Relaxed structures: IrNi5

Biaxial strain was applied to IrNi5 in the (0001) plane. Positive strain is tensile. The atoms and the rest of the lattice relaxed, so that the only stress is the imposed one.

IrNi5 (P-62m), spin-polarized, relaxed in LDA (our DFT code):
{"group": "P-62m", "cell": {"a": 4.286, "c": 4.068}, "sites": [["Ir", "1a", 0, 0, 0], ["Ni", "2c", "1/3", "2/3", 0], ["Ni", "3g", 0, 0.3364, 0.5]]}

IrNi5 (P-62m), -1.5% biaxial strain in the (0001) plane, spin-polarized, relaxed in PBEsol (VASP) (doubtful):
{"group": "P-62m", "cell": {"a": 4.268, "c": 4.151}, "sites": [["Ir", "1a", 0, 0, 0], ["Ni", "2c", "1/3", "2/3", 0], ["Ni", "3g", 0, 0.3354, 0.5]]}

IrNi5 (P-62m), -1.5% biaxial strain in the (0001) plane, spin-polarized, relaxed in LDA (our DFT code):
{"group": "P-62m", "cell": {"a": 4.222, "c": 4.116}, "sites": [["Ir", "1a", 0, 0, 0], ["Ni", "2c", "1/3", "2/3", 0], ["Ni", "3g", 0, 0.3355, 0.5]]}

IrNi5 (P-62m), -1.5% biaxial strain in the (0001) plane, spin-polarized, relaxed in r2SCAN (our DFT code) (doubtful):
{"group": "P-62m", "cell": {"a": 4.29, "c": 4.162}, "sites": [["Ir", "1a", 0, 0, 0], ["Ni", "2c", "1/3", "2/3", 0], ["Ni", "3g", 0, 0.3386, 0.5]]}

IrNi5 (P-62m), -0.75% biaxial strain in the (0001) plane, spin-polarized, relaxed in PBEsol (VASP):
{"group": "P-62m", "cell": {"a": 4.301, "c": 4.128}, "sites": [["Ir", "1a", 0, 0, 0], ["Ni", "2c", "1/3", "2/3", 0], ["Ni", "3g", 0, 0.3358, 0.5]]}

IrNi5 (P-62m), -0.75% biaxial strain in the (0001) plane, spin-polarized, relaxed in LDA (our DFT code):
{"group": "P-62m", "cell": {"a": 4.254, "c": 4.092}, "sites": [["Ir", "1a", 0, 0, 0], ["Ni", "2c", "1/3", "2/3", 0], ["Ni", "3g", 0, 0.3359, 0.5]]}

IrNi5 (P-62m), -0.75% biaxial strain in the (0001) plane, spin-polarized, relaxed in r2SCAN (our DFT code) (doubtful):
{"group": "P-62m", "cell": {"a": 4.323, "c": 4.139}, "sites": [["Ir", "1a", 0, 0, 0], ["Ni", "2c", "1/3", "2/3", 0], ["Ni", "3g", 0, 0.3391, 0.5]]}

IrNi5 (P-62m), +0.75% biaxial strain in the (0001) plane, spin-polarized, relaxed in PBEsol (VASP) (doubtful):
{"group": "P-62m", "cell": {"a": 4.366, "c": 4.081}, "sites": [["Ir", "1a", 0, 0, 0], ["Ni", "2c", "1/3", "2/3", 0], ["Ni", "3g", 0, 0.3368, 0.5]]}

IrNi5 (P-62m), +0.75% biaxial strain in the (0001) plane, spin-polarized, relaxed in LDA (our DFT code):
{"group": "P-62m", "cell": {"a": 4.318, "c": 4.043}, "sites": [["Ir", "1a", 0, 0, 0], ["Ni", "2c", "1/3", "2/3", 0], ["Ni", "3g", 0, 0.337, 0.5]]}

IrNi5 (P-62m), +0.75% biaxial strain in the (0001) plane, spin-polarized, relaxed in r2SCAN (our DFT code):
{"group": "P-62m", "cell": {"a": 4.388, "c": 4.093}, "sites": [["Ir", "1a", 0, 0, 0], ["Ni", "2c", "1/3", "2/3", 0], ["Ni", "3g", 0, 0.3401, 0.5]]}

IrNi5 (P-62m), +1.5% biaxial strain in the (0001) plane, spin-polarized, relaxed in PBEsol (VASP) (doubtful):
{"group": "P-62m", "cell": {"a": 4.398, "c": 4.058}, "sites": [["Ir", "1a", 0, 0, 0], ["Ni", "2c", "1/3", "2/3", 0], ["Ni", "3g", 0, 0.3374, 0.5]]}

IrNi5 (P-62m), +1.5% biaxial strain in the (0001) plane, spin-polarized, relaxed in LDA (our DFT code):
{"group": "P-62m", "cell": {"a": 4.351, "c": 4.019}, "sites": [["Ir", "1a", 0, 0, 0], ["Ni", "2c", "1/3", "2/3", 0], ["Ni", "3g", 0, 0.3376, 0.5]]}

IrNi5 (P-62m), +1.5% biaxial strain in the (0001) plane, spin-polarized, relaxed in r2SCAN (our DFT code):
{"group": "P-62m", "cell": {"a": 4.421, "c": 4.068}, "sites": [["Ir", "1a", 0, 0, 0], ["Ni", "2c", "1/3", "2/3", 0], ["Ni", "3g", 0, 0.3407, 0.5]]}

IrNi5 (P-62m), +1.5% biaxial strain in the (0001) plane, other dimensions held, spin-polarized, relaxed in PBEsol (VASP) (doubtful):
{"group": "P-62m", "cell": {"a": 4.398, "c": 4.104}, "sites": [["Ir", "1a", 0, 0, 0], ["Ni", "2c", "1/3", "2/3", 0], ["Ni", "3g", 0, 0.336, 0.5]]}

IrNi5 (P-62m), +1.5% biaxial strain in the (0001) plane, other dimensions held, spin-polarized, relaxed in LDA (our DFT code):
{"group": "P-62m", "cell": {"a": 4.351, "c": 4.068}, "sites": [["Ir", "1a", 0, 0, 0], ["Ni", "2c", "1/3", "2/3", 0], ["Ni", "3g", 0, 0.3362, 0.5]]}

IrNi5 (P-62m), +1.5% biaxial strain in the (0001) plane, other dimensions held, spin-polarized, relaxed in r2SCAN (our DFT code):
{"group": "P-62m", "cell": {"a": 4.421, "c": 4.117}, "sites": [["Ir", "1a", 0, 0, 0], ["Ni", "2c", "1/3", "2/3", 0], ["Ni", "3g", 0, 0.3394, 0.5]]}
